Relaxed structures: Co3Si2

Films of Co3Si2 with (11-20) faces were cut to different thicknesses. Each has the bulk's composition, and bare surfaces. The in-plane lattice was held at the bulk's, and all atoms relaxed.

The (11-20) surface of Co3Si2 (P-6m2), 3.8 Å film, spin-polarized, relaxed in PBEsol (Quantum ESPRESSO):
10
Lattice="4.7122 0 0 0 6.4967 0 0 0 14.8759" pbc="T T F"
Co 2.356 3.255 6.308
Si 2.356 0.913 6.476
Si 0 3.456 6.571
Co 1.179 5.392 6.8
Co 3.533 5.392 6.8
Co 1.179 2.144 8.076
Co 3.533 2.144 8.076
Si 0 0.207 8.305
Si 2.356 4.161 8.399
Co 2.356 0.006 8.567

The (11-20) surface of Co3Si2 (P-6m2), 5.6 Å film, spin-polarized, relaxed in PBEsol (Quantum ESPRESSO):
15
Lattice="4.7122 0 0 0 6.4967 0 0 0 16.7518" pbc="T T F"
Si 2.356 0.992 6.404
Co 2.356 3.231 6.427
Co 1.159 5.404 6.618
Co 3.553 5.404 6.618
Si 0 3.381 6.724
Si 0 0.046 8.376
Co 2.356 0.008 8.376
Co 1.165 2.166 8.376
Co 3.547 2.166 8.376
Si 2.356 4.265 8.376
Si 0 3.381 10.027
Co 1.159 5.404 10.134
Co 3.553 5.404 10.134
Si 2.356 0.992 10.348
Co 2.356 3.231 10.324

The (11-20) surface of Co3Si2 (P-6m2), 7.5 Å film, spin-polarized, relaxed in PBEsol (Quantum ESPRESSO):
20
Lattice="4.7122 0 0 0 6.4967 0 0 0 18.6277" pbc="T T F"
Co 2.356 3.25 6.355
Si 2.356 0.992 6.456
Co 1.15 5.437 6.648
Co 3.562 5.437 6.648
Si 0 3.415 6.674
Co 1.151 2.141 8.277
Co 3.561 2.141 8.277
Si 2.356 4.284 8.298
Si 0 6.489 8.498
Co 2.356 6.476 8.456
Si 0 3.24 10.129
Co 2.356 3.227 10.171
Si 2.356 1.036 10.329
Co 1.151 5.39 10.351
Co 3.561 5.39 10.351
Si 0 0.166 11.953
Co 1.15 2.189 11.979
Co 3.562 2.189 11.979
Si 2.356 4.241 12.172
Co 2.356 0.002 12.273
